Relaxed structures: NbCdI4

In NbCdI4, every I atom was replaced by Cl or Br. Each began in the structure of NbCdI4, and the atoms and the lattice relaxed within its symmetry.

NbCdI4 (C2/m), relaxed in rVV10 (our DFT code):
{"group": "C2/m", "cell": {"a": 14.825, "b": 3.939, "c": 8.02, "beta": 117.23}, "sites": [["Cd", "2a", 0, 0, 0], ["I", "4i", 0.1266, 0.5, 0.3258], ["I", "4i", 0.1283, 0, 0.7737], ["Nb", "2d", 0, 0.5, 0.5]]}

NbCdI4 (C2/m), relaxed in vdW-DF3-opt1 (Quantum ESPRESSO):
{"group": "C2/m", "cell": {"a": 14.708, "b": 3.841, "c": 7.86, "beta": 116.52}, "sites": [["Cd", "2a", 0, 0, 0], ["I", "4i", 0.1258, 0, 0.7727], ["I", "4i", 0.1259, 0.5, 0.3237], ["Nb", "2d", 0, 0.5, 0.5]]}

NbCdI4 (C2/m), relaxed in vdW-DF-cx (VASP):
{"group": "C2/m", "cell": {"a": 14.704, "b": 3.826, "c": 7.831, "beta": 116.33}, "sites": [["Cd", "2a", 0, 0, 0], ["I", "4i", 0.126, 0, 0.7742], ["I", "4i", 0.1264, 0.5, 0.3227], ["Nb", "2d", 0, 0.5, 0.5]]}

NbCdI4 (C2/m), relaxed in HSE06+D3(BJ) (our DFT code):
{"group": "C2/m", "cell": {"a": 14.414, "b": 3.781, "c": 7.671, "beta": 116.69}, "sites": [["Cd", "2a", 0, 0, 0], ["I", "4i", 0.1281, 0, 0.7792], ["I", "4i", 0.1282, 0.5, 0.3203], ["Nb", "2d", 0, 0.5, 0.5]]}

NbCdCl4 (C2/m), unstable to distortion according to a learned potential, relaxed in rVV10 (our DFT code):
{"group": "C2/m", "cell": {"a": 12.845, "b": 3.272, "c": 8.313, "beta": 116.3}, "sites": [["Cd", "2a", 0, 0, 0], ["Cl", "4i", 0.1264, 0.5, 0.3629], ["Cl", "4i", 0.129, 0, 0.7366], ["Nb", "2d", 0, 0.5, 0.5]]}

NbCdCl4 (C2/m), unstable to distortion according to a learned potential, relaxed in vdW-DF3-opt1 (Quantum ESPRESSO):
{"group": "C2/m", "cell": {"a": 12.728, "b": 3.2, "c": 8.072, "beta": 114.83}, "sites": [["Cd", "2a", 0, 0, 0], ["Cl", "4i", 0.125, 0, 0.7373], ["Cl", "4i", 0.1274, 0.5, 0.3592], ["Nb", "2d", 0, 0.5, 0.5]]}

NbCdCl4 (C2/m), unstable to distortion according to a learned potential, relaxed in HSE06+D3(BJ) (our DFT code):
{"group": "C2/m", "cell": {"a": 12.736, "b": 3.177, "c": 8.229, "beta": 115.32}, "sites": [["Cd", "2a", 0, 0, 0], ["Cl", "4i", 0.1262, 0, 0.7341], ["Cl", "4i", 0.1268, 0.5, 0.3655], ["Nb", "2d", 0, 0.5, 0.5]]}

NbCdCl4 (C2/m), unstable to distortion according to a learned potential, relaxed in LDA (SIESTA):
{"group": "C2/m", "cell": {"a": 12.378, "b": 3.152, "c": 7.678, "beta": 114.99}, "sites": [["Cd", "2a", 0, 0, 0], ["Cl", "4i", 0.127, 0, 0.7501], ["Cl", "4i", 0.1303, 0.5, 0.3515], ["Nb", "2d", 0, 0.5, 0.5]]}

NbCdBr4 (C2/m), unstable to distortion according to a learned potential, relaxed in rVV10 (our DFT code) (doubtful: it relaxed to a cell whose proportions differ from the given one's by over 8%):
{"group": "C2/m", "cell": {"a": 13.612, "b": 3.533, "c": 8.031, "beta": 116.38}, "sites": [["Br", "4i", 0.1276, 0.5, 0.3446], ["Br", "4i", 0.1295, 0, 0.7604], ["Cd", "2a", 0, 0, 0], ["Nb", "2d", 0, 0.5, 0.5]]}

NbCdBr4 (C2/m), unstable to distortion according to a learned potential, relaxed in vdW-DF3-opt1 (Quantum ESPRESSO):
{"group": "C2/m", "cell": {"a": 13.502, "b": 3.454, "c": 7.78, "beta": 115.57}, "sites": [["Br", "4i", 0.1266, 0, 0.7631], ["Br", "4i", 0.1271, 0.5, 0.3389], ["Cd", "2a", 0, 0, 0], ["Nb", "2d", 0, 0.5, 0.5]]}

NbCdBr4 (C2/m), unstable to distortion according to a learned potential, relaxed in vdW-DF-cx (VASP):
{"group": "C2/m", "cell": {"a": 13.587, "b": 3.449, "c": 7.731, "beta": 115.14}, "sites": [["Br", "4i", 0.1257, 0, 0.7651], ["Br", "4i", 0.1268, 0.5, 0.3357], ["Cd", "2a", 0, 0, 0], ["Nb", "2d", 0, 0.5, 0.5]]}

NbCdBr4 (C2/m), unstable to distortion according to a learned potential, relaxed in HSE06+D3(BJ) (our DFT code):
{"group": "C2/m", "cell": {"a": 13.337, "b": 3.446, "c": 7.459, "beta": 116.61}, "sites": [["Br", "4i", 0.1265, 0.5, 0.3265], ["Br", "4i", 0.1294, 0, 0.7775], ["Cd", "2a", 0, 0, 0], ["Nb", "2d", 0, 0.5, 0.5]]}

NbCdBr4 (C2/m), unstable to distortion according to a learned potential, relaxed in LDA (SIESTA):
{"group": "C2/m", "cell": {"a": 13.219, "b": 3.407, "c": 7.515, "beta": 116.03}, "sites": [["Br", "4i", 0.1286, 0, 0.7722], ["Br", "4i", 0.1289, 0.5, 0.3334], ["Cd", "2a", 0, 0, 0], ["Nb", "2d", 0, 0.5, 0.5]]}

NbCdBr4 (C2/m), held on the lattice of NbCdI4, relaxed in r2SCAN+D3(BJ) (our DFT code):
{"group": "C2/m", "cell": {"a": 14.978, "b": 3.894, "c": 7.76, "beta": 116.45}, "sites": [["Br", "4i", 0.1082, 0.5, 0.3215], ["Br", "4i", 0.1102, 0, 0.7463], ["Cd", "2a", 0, 0, 0], ["Nb", "2d", 0, 0.5, 0.5]]}

NbCdBr4 (C2/m), held on the lattice of NbCdI4, relaxed in rVV10 (our DFT code):
{"group": "C2/m", "cell": {"a": 14.828, "b": 3.942, "c": 8.018, "beta": 117.23}, "sites": [["Br", "4i", 0.1133, 0, 0.7434], ["Br", "4i", 0.116, 0.5, 0.3423], ["Cd", "2a", 0, 0, 0], ["Nb", "2d", 0, 0.5, 0.5]]}

NbCdBr4 (C2/m), held on the lattice of NbCdI4, relaxed in vdW-DF3-opt1 (Quantum ESPRESSO):
{"group": "C2/m", "cell": {"a": 14.706, "b": 3.841, "c": 7.86, "beta": 116.5}, "sites": [["Br", "4i", 0.1117, 0, 0.7435], ["Br", "4i", 0.1136, 0.5, 0.3352], ["Cd", "2a", 0, 0, 0], ["Nb", "2d", 0, 0.5, 0.5]]}

NbCdBr4 (C2/m), held on the lattice of NbCdI4, relaxed in HSE06+D3(BJ) (our DFT code):
{"group": "C2/m", "cell": {"a": 14.412, "b": 3.781, "c": 7.671, "beta": 116.66}, "sites": [["Br", "4i", 0.1149, 0, 0.7545], ["Br", "4i", 0.1157, 0.5, 0.3315], ["Cd", "2a", 0, 0, 0], ["Nb", "2d", 0, 0.5, 0.5]]}

NbCdBr4 (C2/m), held on the lattice of NbCdI4, relaxed in LDA (SIESTA):
{"group": "C2/m", "cell": {"a": 14.444, "b": 3.786, "c": 7.714, "beta": 116.81}, "sites": [["Br", "4i", 0.1125, 0, 0.7482], ["Br", "4i", 0.1129, 0.5, 0.3283], ["Cd", "2a", 0, 0, 0], ["Nb", "2d", 0, 0.5, 0.5]]}
